Monoclinic RuPtInSb from first principles

The starting structure is that of CoGe (C2/m), with Co replaced by equal parts of Ru and Pt and Ge replaced by equal parts of In and Sb in one ordered arrangement.

The geometry is from r2SCAN (VASP, 450 eV cutoff) under symmetry constraints. Values from PBE (VASP) and the machine-learned potential SevenNet-l3i5 follow a separate relaxation.

Computing times, on virtual CPUs of a shared server
Method | k-points | One run
r2SCAN (VASP) | 10×10×7 | not given
r2SCAN (GPAW) | 10×10×7 | 15 min on 8 CPUs
PBE (VASP) | 10×10×7 | not given
SevenNet-l3i5 | n/a | under 1 s on 1 CPU
One run is the wall time to compute the 8-atom cell from scratch, at fixed geometry with those k-points, plus any analysis of its bands, orbitals and charges, which differs between methods.

The density of states is a broadened average over interpolated bands, and can be 20% or more from the value at the Fermi level itself.

{"space_group": "Cm (No. 8)", "abc_angstrom": [12.952, 4.279, 5.598], "angles": [90, 95.41, 90], "sites": [["Ru", "2a", 0.9968, 0, 0.0033], ["Ru", "2a", 0.1997, 0, 0.3008], ["In", "2a", 0.5692, 0, 0.2506], ["In", "2a", 0.4329, 0, 0.7406], ["Sb", "2a", 0.8198, 0, 0.2064], ["Sb", "2a", 0.1796, 0, 0.8066], ["Pt", "2a", 0.0047, 0, 0.5036], ["Pt", "2a", 0.7974, 0, 0.6882]]}

At 0 K, SevenNet-l3i5 finds no imaginary vibration in a supercell of 64 atoms.

Formation energy (eV/atom): r2SCAN gives −0.256, PBE gives −0.187, SevenNet-l3i5 gives −0.243
Volume per atom (Å³): r2SCAN gives 19.30, PBE gives 19.71, SevenNet-l3i5 gives 19.65
Bulk modulus (GPa): SevenNet-l3i5 gives 128
Density of states at E_F (states/eV per atom): r2SCAN gives 0.41, PBE gives 0.48

It has no band gap in r2SCAN.